Computed properties of Hf4ZrTi2IrSi8 (Pm)

This crystal was built from Hf4Ti3IrSi8 (Pm; itself made from TiSi by substitution) by replacing 33.3% of the Ti by Zr in an ordered pattern.

Method
Structure relaxed by r2SCAN in our DFT code. Relaxed separately: the machine-learned potential PET-OMat-S.

Computing times, on virtual CPUs of a shared Intel Xeon (Granite Rapids) server
Method | k-points | One run
r2SCAN (our DFT code) | 5×9×3 | 2.6 min on 4 CPUs
r2SCAN (VASP) | 5×9×3 | not given
r2SCAN+SOC (our DFT code) | 5×9×3 | 15 min on 4 CPUs
PET-OMat-S | n/a | under 1 s on 1 CPU
One run is the wall time to compute the 16-atom cell from scratch, at fixed geometry with those k-points, plus any analysis of its bands, orbitals and charges, which differs between methods.

The density of states is a broadened average over interpolated bands, and can be 20% or more from the value at the Fermi level itself.

Structure
The crystal is monoclinic (Pm). Its primitive cell in POSCAR format:
Hf4ZrTi2IrSi8
1.0
-6.6345 0 0.0341
0 3.7779 0
0.0518 0 -10.2256
Si Zr Ti Hf Ir
8 1 2 4 1
Direct
0.4744 0 0.5684
0.5495 0.5 0.9353
0.04 0.5 0.8144
0.9465 0 0.6734
0.4751 0 0.0806
0.5568 0.5 0.4252
0.0255 0.5 0.3197
0.9294 0 0.1862
0.3304 0 0.8174
0.6767 0.5 0.6855
0.822 0 0.4345
0.1786 0.5 0.5577
0.828 0 0.9337
0.3138 0 0.3147
0.1701 0.5 0.0643
0.6831 0.5 0.1891

Properties
Formation energy (eV/atom): r2SCAN gives −0.738, PET-OMat-S gives −0.715
Volume per atom (Å³): r2SCAN gives 16.02, PET-OMat-S gives 16.25
Bulk modulus (GPa): PET-OMat-S gives 151
Density of states within 0.4 eV of E_F (states/eV per atom): r2SCAN gives 0.40

It has no band gap in r2SCAN, and the states at the Fermi level are mainly Hf d and Ti d.

Stability
At 0 K, PET-OMat-S finds no imaginary vibration in a supercell of 64 atoms.